Relaxed structures: AuAg3In2

In AuAg3In2, every Au atom was replaced by Ni or Cu. Each began in the structure of AuAg3In2, and the atoms and the lattice relaxed within its symmetry.

AuAg3In2 (Pm), relaxed in PBEsol (our DFT code):
{"group": "Pm", "cell": {"a": 4.959, "b": 3.169, "c": 7.283, "beta": 104.47}, "sites": [["Ag", "1a", 0.2482, 0, 0.6631], ["Ag", "1b", 0.2629, 0.5, 0.3328], ["Ag", "1b", 0.494, 0.5, 0.9985], ["Au", "1b", 0.7356, 0.5, 0.6701], ["In", "1a", 0.7605, 0, 0.346], ["In", "1a", 0.9988, 0, 0.9896]]}

AuAg3In2 (Pm), relaxed in LDA (VASP):
{"group": "Pm", "cell": {"a": 4.9, "b": 3.134, "c": 7.205, "beta": 104.45}, "sites": [["Ag", "1a", 0.2476, 0, 0.6629], ["Ag", "1b", 0.2634, 0.5, 0.3331], ["Ag", "1b", 0.4932, 0.5, 0.9981], ["Au", "1b", 0.736, 0.5, 0.6702], ["In", "1a", 0.7605, 0, 0.3451], ["In", "1a", 0.9993, 0, 0.9906]]}

AuAg3In2 (Pm), relaxed in SOGGA11 (VASP):
{"group": "Pm", "cell": {"a": 5.119, "b": 3.298, "c": 7.433, "beta": 104.61}, "sites": [["Ag", "1a", 0.2541, 0, 0.6632], ["Ag", "1b", 0.2643, 0.5, 0.3301], ["Ag", "1b", 0.4954, 0.5, 0.0008], ["Au", "1b", 0.73, 0.5, 0.6702], ["In", "1a", 0.7637, 0, 0.3531], ["In", "1a", 0.9925, 0, 0.9826]]}

AuAg3In2 (Pm), relaxed in r2SCAN+rVV10 (our DFT code):
{"group": "Pm", "cell": {"a": 4.988, "b": 3.177, "c": 7.301, "beta": 104.24}, "sites": [["Ag", "1a", 0.2498, 0, 0.6633], ["Ag", "1b", 0.265, 0.5, 0.3331], ["Ag", "1b", 0.4905, 0.5, 0.9983], ["Au", "1b", 0.7375, 0.5, 0.6698], ["In", "1a", 0.7625, 0, 0.3463], ["In", "1a", 0.9946, 0, 0.9891]]}

AuAg3In2 (Pm), relaxed in HSE06 (our DFT code):
{"group": "Pm", "cell": {"a": 4.97, "b": 3.247, "c": 7.441, "beta": 105.22}, "sites": [["Ag", "1a", 0.2565, 0, 0.6643], ["Ag", "1b", 0.258, 0.5, 0.3317], ["Ag", "1b", 0.4919, 0.5, 0.0002], ["Au", "1b", 0.7443, 0.5, 0.669], ["In", "1a", 0.7573, 0, 0.348], ["In", "1a", 0.992, 0, 0.9868]]}

NiAg3In2 (P2/m), relaxed in PBEsol (our DFT code):
{"group": "P2/m", "cell": {"a": 4.364, "b": 3.727, "c": 6.645, "beta": 108.72}, "sites": [["Ag", "1c", 0, 0, 0.5], ["Ag", "2n", 0.1683, 0.5, 0.8368], ["In", "2m", 0.3516, 0, 0.2024], ["Ni", "1h", 0.5, 0.5, 0.5]]}

NiAg3In2 (P2/m), relaxed in SOGGA11 (VASP):
{"group": "P2/m", "cell": {"a": 4.506, "b": 3.884, "c": 6.849, "beta": 108.71}, "sites": [["Ag", "1c", 0, 0, 0.5], ["Ag", "2n", 0.1669, 0.5, 0.8348], ["In", "2m", 0.3512, 0, 0.2013], ["Ni", "1h", 0.5, 0.5, 0.5]]}

NiAg3In2 (P2/m), relaxed in r2SCAN+rVV10 (our DFT code):
{"group": "P2/m", "cell": {"a": 4.405, "b": 3.714, "c": 6.669, "beta": 108.78}, "sites": [["Ag", "1c", 0, 0, 0.5], ["Ag", "2n", 0.1687, 0.5, 0.8378], ["In", "2m", 0.3522, 0, 0.2032], ["Ni", "1h", 0.5, 0.5, 0.5]]}

NiAg3In2 (P2/m), relaxed in HSE06 (our DFT code):
{"group": "P2/m", "cell": {"a": 4.536, "b": 3.619, "c": 6.862, "beta": 108.49}, "sites": [["Ag", "1c", 0, 0, 0.5], ["Ag", "2n", 0.1735, 0.5, 0.8457], ["In", "2m", 0.3554, 0, 0.2105], ["Ni", "1h", 0.5, 0.5, 0.5]]}

NiAg3In2 (P2/m), relaxed in LDA (SIESTA):
{"group": "P2/m", "cell": {"a": 4.344, "b": 3.677, "c": 6.63, "beta": 108.76}, "sites": [["Ag", "1c", 0, 0, 0.5], ["Ag", "2n", 0.1674, 0.5, 0.8352], ["In", "2m", 0.3511, 0, 0.2013], ["Ni", "1h", 0.5, 0.5, 0.5]]}

CuAg3In2 (started in P2/m), relaxed in PBEsol (our DFT code) (doubtful: it relaxed to a cell whose proportions differ from the given one's by over 8%):
{"group": "Cmmm", "cell": {"a": 4.238, "b": 12.542, "c": 3.928}, "sites": [["Ag", "2a", 0, 0, 0], ["Ag", "4j", 0, 0.1645, 0.5], ["Cu", "2c", 0, 0.5, 0.5], ["In", "4i", 0, 0.3451, 0]]}

CuAg3In2 (P2/m), relaxed in LDA (VASP):
{"group": "P2/m", "cell": {"a": 4.187, "b": 3.878, "c": 6.546, "beta": 108.56}, "sites": [["Ag", "1d", 0.5, 0, 0], ["Ag", "2n", 0.3344, 0.5, 0.6705], ["Cu", "1b", 0, 0.5, 0], ["In", "2m", 0.1556, 0, 0.3094]]}

CuAg3In2 (P2/m), relaxed in SOGGA11 (VASP):
{"group": "P2/m", "cell": {"a": 4.385, "b": 4.082, "c": 6.814, "beta": 108.66}, "sites": [["Ag", "1c", 0, 0, 0.5], ["Ag", "2n", 0.1616, 0.5, 0.8265], ["Cu", "1h", 0.5, 0.5, 0.5], ["In", "2m", 0.347, 0, 0.1899]]}

CuAg3In2 (P2/m), relaxed in r2SCAN+rVV10 (our DFT code):
{"group": "P2/m", "cell": {"a": 4.258, "b": 3.94, "c": 6.632, "beta": 108.65}, "sites": [["Ag", "1d", 0.5, 0, 0], ["Ag", "2n", 0.335, 0.5, 0.6717], ["Cu", "1b", 0, 0.5, 0], ["In", "2m", 0.1562, 0, 0.3102]]}

NiAg3In2 (Pm), held on the lattice of AuAg3In2, relaxed in r2SCAN (our DFT code):
{"group": "Pm", "cell": {"a": 5.026, "b": 3.211, "c": 7.328, "beta": 104.22}, "sites": [["Ag", "1a", 0.2924, 0, 0.6587], ["Ag", "1b", 0.222, 0.5, 0.3105], ["Ag", "1b", 0.5089, 0.5, 0.0047], ["In", "1a", 0.7432, 0, 0.3904], ["In", "1a", 0.9841, 0, 0.957], ["Ni", "1b", 0.7494, 0.5, 0.6786]]}

NiAg3In2 (Pm), held on the lattice of AuAg3In2, relaxed in PBEsol (our DFT code):
{"group": "Pm", "cell": {"a": 4.959, "b": 3.168, "c": 7.282, "beta": 104.45}, "sites": [["Ag", "1a", 0.2844, 0, 0.6597], ["Ag", "1b", 0.2277, 0.5, 0.3138], ["Ag", "1b", 0.511, 0.5, 0.0043], ["In", "1a", 0.7449, 0, 0.386], ["In", "1a", 0.9878, 0, 0.9592], ["Ni", "1b", 0.7442, 0.5, 0.677]]}

NiAg3In2 (Pm), held on the lattice of AuAg3In2, relaxed in SOGGA11 (VASP):
{"group": "Pm", "cell": {"a": 5.12, "b": 3.296, "c": 7.436, "beta": 104.59}, "sites": [["Ag", "1a", 0.2861, 0, 0.6604], ["Ag", "1b", 0.2287, 0.5, 0.3132], ["Ag", "1b", 0.5115, 0.5, 0.0064], ["In", "1a", 0.7459, 0, 0.3843], ["In", "1a", 0.9859, 0, 0.9598], ["Ni", "1b", 0.7418, 0.5, 0.6758]]}

NiAg3In2 (Pm), held on the lattice of AuAg3In2, relaxed in r2SCAN+rVV10 (our DFT code):
{"group": "Pm", "cell": {"a": 4.986, "b": 3.178, "c": 7.302, "beta": 104.21}, "sites": [["Ag", "1a", 0.2896, 0, 0.6593], ["Ag", "1b", 0.2222, 0.5, 0.3115], ["Ag", "1b", 0.5099, 0.5, 0.0056], ["In", "1a", 0.7426, 0, 0.3879], ["In", "1a", 0.9852, 0, 0.958], ["Ni", "1b", 0.7504, 0.5, 0.6776]]}

NiAg3In2 (Pm), held on the lattice of AuAg3In2, relaxed in HSE06 (our DFT code):
{"group": "Pm", "cell": {"a": 4.971, "b": 3.246, "c": 7.441, "beta": 105.21}, "sites": [["Ag", "1a", 0.3076, 0, 0.6593], ["Ag", "1b", 0.1751, 0.5, 0.3005], ["Ag", "1b", 0.5297, 0.5, 0.02], ["In", "1a", 0.7132, 0, 0.3942], ["In", "1a", 0.9952, 0, 0.9486], ["Ni", "1b", 0.7792, 0.5, 0.6773]]}

NiAg3In2 (Pm), held on the lattice of AuAg3In2, relaxed in LDA (SIESTA):
{"group": "Pm", "cell": {"a": 4.93, "b": 3.121, "c": 7.269, "beta": 104.38}, "sites": [["Ag", "1a", 0.2843, 0, 0.6607], ["Ag", "1b", 0.2277, 0.5, 0.3155], ["Ag", "1b", 0.5121, 0.5, 0.0059], ["In", "1a", 0.7449, 0, 0.384], ["In", "1a", 0.9881, 0, 0.9586], ["Ni", "1b", 0.7429, 0.5, 0.6752]]}
